Relaxed structures: Ti3Nb2Cr3N8

In Ti3Nb2Cr3N8, every Ti atom was replaced by Zr, Mo or Hf. Each began in the structure of Ti3Nb2Cr3N8, and the atoms and the lattice relaxed within its symmetry.

Zr3Nb2Cr3N8 (Pm), held on the lattice of Ti3Nb2Cr3N8, spin-polarized, relaxed in PBEsol:
{"group": "Pm", "cell": {"a": 5.217, "b": 2.989, "c": 9.684, "beta": 100.47}, "sites": [["Cr", "1a", 0.2454, 0, 0.7489], ["Cr", "1a", 0.7548, 0, 0.2576], ["Cr", "1b", 0.7475, 0.5, 0.7445], ["N", "1a", 0.1185, 0, 0.3703], ["N", "1a", 0.4002, 0, 0.1276], ["N", "1a", 0.632, 0, 0.8581], ["N", "1a", 0.8819, 0, 0.6446], ["N", "1b", 0.1064, 0.5, 0.8614], ["N", "1b", 0.3805, 0.5, 0.646], ["N", "1b", 0.6278, 0.5, 0.3663], ["N", "1b", 0.8572, 0.5, 0.1311], ["Nb", "1a", 0.0047, 0, 0.0015], ["Nb", "1b", 0.2392, 0.5, 0.2372], ["Zr", "1a", 0.5044, 0, 0.5083], ["Zr", "1b", 0.0028, 0.5, 0.5089], ["Zr", "1b", 0.4968, 0.5, 0.9877]]}
